Trigonal TaAsI from first principles

The starting structure is that of VSe2 (P-3m1), with V replaced by Ta and Se replaced by equal parts of As and I in one ordered arrangement.

We optimised the atoms and lattice with plane-wave PBE+D3(BJ) in GPAW, keeping the symmetry.

Computing times, on virtual CPUs of a shared server
Method | k-points | One run
PBE+D3(BJ) (GPAW) | 13×13×6 | 70 s on 2 CPUs
r2SCAN (GPAW) | 13×13×6 | 3.2 min on 2 CPUs
One run is the wall time to compute the 3-atom cell from scratch, at fixed geometry with those k-points, plus any analysis of its bands, orbitals and charges, which differs between methods.

A machine-learned potential finds that this structure, once disturbed, distorts and gains at least 37 meV per atom. The density of states is a broadened average over interpolated bands, and can be 20% or more from the value at the Fermi level itself. The formation energy's elemental references include the I2 molecule. The Fermi velocity is from interpolated bands, which at times puts it 10 to 20% too low.

Property | PBE+D3(BJ)
Formation energy (eV/atom) | −0.210
Volume per atom (Å³) | 23.38
Density of states at E_F (states/eV per atom) | 0.69
Mean Fermi velocity (10⁵ m/s) | 4.1

It has no band gap in PBE+D3(BJ), and the states at the Fermi level are mainly Ta d. Local-orbital LDA in the program SIESTA disagrees on the formation energy, giving −0.380 eV/atom.

The crystal is trigonal (P3m1). Its primitive cell in POSCAR format:
TaAsI
1.0
3.5868 0 0
-1.7934 3.1062 0
0 0 6.2964
As I Ta
1 1 1
Direct
0.3333 0.6667 0.2679
0.6667 0.3333 0.7079
0 0 0.0242